Relaxed structures: Tl4SSe

Films of Tl4SSe with (010) faces were cut to different thicknesses. Each has the bulk's composition, and bare surfaces. Indices refer to the conventional cell of the ordered crystal (C2/m). On the hexagonal axes of the simpler crystal in which S and Se aren't told apart, (010) is of the type {11-20}. The in-plane lattice was held at the bulk's, and all atoms relaxed.

Tl4SSe (C2/m), relaxed in PBEsol (VASP):
{"group": "C2/m", "cell": {"a": 13.491, "b": 4.3, "c": 7.449, "beta": 123.51}, "sites": [["S", "2d", 0, 0.5, 0.5], ["Se", "2a", 0, 0, 0], ["Tl", "4i", 0.1423, 0, 0.4856], ["Tl", "4i", 0.1424, 0.5, 0.9652]]}

The (010) surface of Tl4SSe (C2/m), 4.4 Å film, relaxed in r2SCAN (VASP):
12
Lattice="12.0703 0.0056 0 0.0029 7.4866 0 0 0 15.1833" pbc="T T F"
Tl 4.189 1.515 6.401
Tl 7.884 5.977 6.401
Se 6.037 3.746 6.519
Tl 10.482 1.554 6.788
Tl 1.592 5.939 6.788
S 0.001 3.743 7.371
S 6.035 0.003 7.812
Tl 7.625 2.198 8.395
Tl 4.448 5.294 8.395
Se 0 0 8.664
Tl 1.847 2.231 8.783
Tl 10.226 5.261 8.783

The (010) surface of Tl4SSe (C2/m), 4.4 Å film, relaxed in PBEsol (VASP):
12
Lattice="11.2523 0.0016 0 0.0003 7.4476 0 0 0 15.1833" pbc="T T F"
Tl 3.833 1.454 6.389
Se 5.626 3.725 6.382
Tl 7.419 5.995 6.389
Tl 9.761 1.457 6.81
Tl 1.492 5.992 6.81
S 0 3.724 7.301
S 5.626 0.001 7.882
Tl 7.118 2.269 8.373
Tl 4.135 5.18 8.373
Se 0 0 8.802
Tl 1.793 2.271 8.795
Tl 9.459 5.178 8.795

The (010) surface of Tl4SSe (C2/m), 6.5 Å film, relaxed in r2SCAN (VASP):
18
Lattice="12.0703 0.0056 0 0.0029 7.4866 0 0 0 17.3665" pbc="T T F"
Tl 4.4 1.338 6.65
Tl 10.467 1.487 6.55
Tl 1.607 6.005 6.55
Tl 7.673 6.154 6.65
Se 6.037 3.746 6.671
S 0.001 3.743 6.799
Se 0 0 8.683
S 6.035 0.003 8.683
Tl 7.746 2.495 8.683
Tl 1.708 2.57 8.683
Tl 10.365 4.922 8.683
Tl 4.327 4.997 8.683
S 0.001 3.743 10.567
Tl 4.4 1.338 10.717
Se 6.037 3.746 10.695
Tl 7.673 6.154 10.717
Tl 10.467 1.487 10.816
Tl 1.607 6.005 10.816

The (010) surface of Tl4SSe (C2/m), 6.5 Å film, relaxed in PBEsol (VASP):
18
Lattice="11.2523 0.0016 0 0.0003 7.4476 0 0 0 17.3665" pbc="T T F"
Tl 9.646 1.464 6.6
Tl 1.607 5.985 6.6
Tl 3.998 1.319 6.693
Se 5.626 3.725 6.653
Tl 7.255 6.13 6.693
S 0 3.724 6.793
Se 0 0 8.683
S 5.626 0.001 8.683
Tl 7.237 2.513 8.683
Tl 1.621 2.586 8.683
Tl 4.015 4.936 8.683
Tl 9.632 4.863 8.683
S 0 3.724 10.574
Tl 3.998 1.319 10.674
Se 5.626 3.725 10.714
Tl 7.255 6.13 10.674
Tl 9.646 1.464 10.766
Tl 1.607 5.985 10.766

The (010) surface of Tl4SSe (C2/m), 8.7 Å film, relaxed in r2SCAN (VASP):
24
Lattice="12.0703 0.0056 0 0.0029 7.4866 0 0 0 19.5498" pbc="T T F"
Tl 10.529 1.462 6.555
Se 6.037 3.746 6.582
Tl 1.545 6.031 6.555
Tl 4.389 1.37 6.729
Tl 7.684 6.122 6.729
S 0.001 3.743 6.767
Tl 7.736 2.432 8.595
Tl 4.338 5.06 8.595
S 6.035 0.003 8.721
Tl 1.682 2.568 8.69
Tl 10.391 4.924 8.69
Se 0 0 8.75
S 0.001 3.743 10.829
Se 6.037 3.746 10.799
Tl 4.354 1.178 10.86
Tl 7.719 6.314 10.86
Tl 10.371 1.32 10.955
Tl 1.702 6.172 10.955
S 6.035 0.003 12.782
Tl 1.647 2.376 12.821
Tl 10.426 5.116 12.821
Se 0 0 12.968
Tl 7.578 2.29 12.995
Tl 4.495 5.202 12.995

The (010) surface of Tl4SSe (C2/m), 8.7 Å film, relaxed in PBEsol (VASP):
24
Lattice="11.2523 0.0016 0 0.0003 7.4476 0 0 0 19.5498" pbc="T T F"
Tl 9.767 1.417 6.569
Se 5.626 3.725 6.573
Tl 1.486 6.033 6.569
Tl 4.057 1.32 6.747
S 0 3.724 6.74
Tl 7.195 6.129 6.747
Tl 7.271 2.442 8.6
Tl 3.982 5.007 8.6
Tl 1.633 2.572 8.667
Tl 9.619 4.878 8.667
Se 0 0 8.802
S 5.626 0.001 8.814
S 0 3.724 10.736
Se 5.626 3.725 10.748
Tl 3.993 1.153 10.882
Tl 9.608 1.284 10.95
Tl 1.645 6.165 10.95
Tl 7.259 6.296 10.882
S 5.626 0.001 12.81
Tl 1.569 2.404 12.803
Tl 9.683 5.045 12.803
Se 0 0 12.977
Tl 7.112 2.31 12.981
Tl 4.141 5.14 12.981
